Crystal record: La6InPbGe (P-6)

La6InPbGe was derived from La6InSn2 (P-62m) by replacing Sn by Ge, then replacing 50% of the Ge by Pb in an ordered pattern.

Structure relaxed by r2SCAN in our DFT code. Relaxed separately: the hybrid HSE06 (our DFT code), PBEsol (VASP) and the machine-learned potential PET-OMAD-S.

Computing times, on virtual CPUs of a shared AMD EPYC server
Method | k-points | One run
r2SCAN (our DFT code) | 4×4×7 | 64 s on 1 CPU
r2SCAN (VASP) | 4×4×7 | not given
PBEsol (VASP) | 4×4×7 | not given
r2SCAN+SOC (our DFT code) | 4×4×7 | 77 s on 2 CPUs
mBEEF (VASP) | 4×4×7 | not given
HSE06 (our DFT code) | 4×4×7 | 67 s on 6 CPUs
PET-OMAD-S | n/a | under 1 s on 1 CPU
One run is the wall time to compute the 9-atom cell from scratch, at fixed geometry with those k-points, plus any analysis of its bands, orbitals and charges, which differs between methods.

HSE06 tends to make a metal's bands too wide and its moments too large, so a GGA is often nearer to measurement. The density of states is a broadened average over interpolated bands, and can be 20% or more from the value at the Fermi level itself.

data_La6InPbGe
_symmetry_space_group_name_H-M 'P-6'
_symmetry_Int_Tables_number 174
_cell_length_a 8.603
_cell_length_b 8.603
_cell_length_c 4.602
_cell_angle_alpha 90
_cell_angle_beta 90
_cell_angle_gamma 120
loop_
_atom_site_label
_atom_site_fract_x
_atom_site_fract_y
_atom_site_fract_z
In1 0 0 0
Pb1 0.3333 0.6667 0.5
Ge1 0.6667 0.3333 0.5
La1 0.4318 0.0151 0
La2 0.2817 0.267 0.5

Formation energy (eV/atom): r2SCAN gives −0.607, HSE06 gives −0.595, PBEsol gives −0.499, PET-OMAD-S gives −0.516
Volume per atom (Å³): r2SCAN gives 32.78, HSE06 gives 32.84, PBEsol gives 30.94, PET-OMAD-S gives 31.38
Bulk modulus (GPa): HSE06 gives 45, PET-OMAD-S gives 41
Density of states within 0.4 eV of E_F (states/eV per atom): r2SCAN gives 1.14, HSE06 gives 0.94, PBEsol gives 1.20
Shear modulus (GPa): HSE06 gives 16, PET-OMAD-S gives 9
Debye temperature from elasticity (K): HSE06 gives 159, PET-OMAD-S gives 117

It has no band gap in r2SCAN, and the states at the Fermi level are mainly La d. It has none in HSE06 either. MS-B86bl in the program VASP has no result, as it failed a test of convergence.

At 0 K, HSE06 finds no imaginary vibration at the zone centre, though PET-OMAD-S finds a vibration that is very soft or unstable.